Relaxed structures: InBP2

Biaxial strain was applied to InBP2 in the (10-10) plane. Positive strain is tensile. Indices refer to the conventional cell of the ordered crystal (R3m). The atoms and the rest of the lattice relaxed, so that the only stress is the imposed one.

InBP2 (R3m), relaxed in PBE (VASP):
{"group": "R3m", "cell": {"a": 3.687, "c": 37.736}, "sites": [["B", "3a", 0, 0, 0.0092], ["B", "3a", 0, 0, 0.7439], ["In", "3a", 0, 0, 0.2591], ["In", "3a", 0, 0, 0.4941], ["P", "3a", 0, 0, 0.061], ["P", "3a", 0, 0, 0.3268], ["P", "3a", 0, 0, 0.5603], ["P", "3a", 0, 0, 0.7955]]}

InBP2 (R3m), -3% biaxial strain in the (10-10) plane, relaxed in PBE (VASP):
{"group": "Cm", "cell": {"a": 6.57, "b": 3.576, "c": 12.388, "beta": 99.96}, "sites": [["B", "2a", 0.0053, 0, 0.0256], ["B", "2a", 0.2392, 0.5, 0.2302], ["In", "2a", 0.2631, 0, 0.7776], ["In", "2a", 0.4993, 0, 0.4823], ["P", "2a", 0.0553, 0.5, 0.6821], ["P", "2a", 0.0647, 0, 0.1834], ["P", "2a", 0.2921, 0.5, 0.3875], ["P", "2a", 0.331, 0, 0.9813]]}

InBP2 (R3m), -1.5% biaxial strain in the (10-10) plane, relaxed in PBE (VASP):
{"group": "Cm", "cell": {"a": 6.468, "b": 3.631, "c": 12.572, "beta": 99.77}, "sites": [["B", "2a", 0.258, 0, 0.769], ["B", "2a", 0.492, 0.5, 0.9735], ["In", "2a", 0.0044, 0.5, 0.5175], ["In", "2a", 0.2383, 0.5, 0.2224], ["P", "2a", 0.1711, 0.5, 0.0192], ["P", "2a", 0.2072, 0, 0.613], ["P", "2a", 0.4373, 0.5, 0.8168], ["P", "2a", 0.4416, 0, 0.3186]]}

InBP2 (R3m), +1.5% biaxial strain in the (10-10) plane, relaxed in PBE (VASP):
{"group": "Cm", "cell": {"a": 6.316, "b": 3.742, "c": 12.944, "beta": 99.48}, "sites": [["B", "2a", 0.2545, 0, 0.7678], ["B", "2a", 0.4903, 0.5, 0.9716], ["In", "2a", 0.0063, 0.5, 0.5179], ["In", "2a", 0.2438, 0.5, 0.2226], ["P", "2a", 0.1752, 0.5, 0.0195], ["P", "2a", 0.201, 0, 0.614], ["P", "2a", 0.4385, 0, 0.3196], ["P", "2a", 0.4404, 0.5, 0.817]]}

InBP2 (R3m), +3% biaxial strain in the (10-10) plane, relaxed in PBE (VASP):
{"group": "Cm", "cell": {"a": 6.254, "b": 3.797, "c": 13.131, "beta": 99.38}, "sites": [["B", "2a", 0.253, 0, 0.7674], ["B", "2a", 0.4898, 0.5, 0.9705], ["In", "2a", 0.007, 0.5, 0.5184], ["In", "2a", 0.2467, 0.5, 0.2227], ["P", "2a", 0.1769, 0.5, 0.0192], ["P", "2a", 0.1979, 0, 0.6148], ["P", "2a", 0.4375, 0, 0.3199], ["P", "2a", 0.4411, 0.5, 0.8171]]}

InBP2 (R3m), +3% biaxial strain in the (10-10) plane, other dimensions held, relaxed in PBE (VASP):
{"group": "Cm", "cell": {"a": 6.386, "b": 3.797, "c": 13.13, "beta": 99.33}, "sites": [["B", "2a", 0.2529, 0, 0.7666], ["B", "2a", 0.4895, 0.5, 0.9705], ["In", "2a", 0.007, 0.5, 0.519], ["In", "2a", 0.2449, 0.5, 0.224], ["P", "2a", 0.1762, 0.5, 0.0196], ["P", "2a", 0.2005, 0, 0.6138], ["P", "2a", 0.4383, 0, 0.3195], ["P", "2a", 0.4406, 0.5, 0.8169]]}
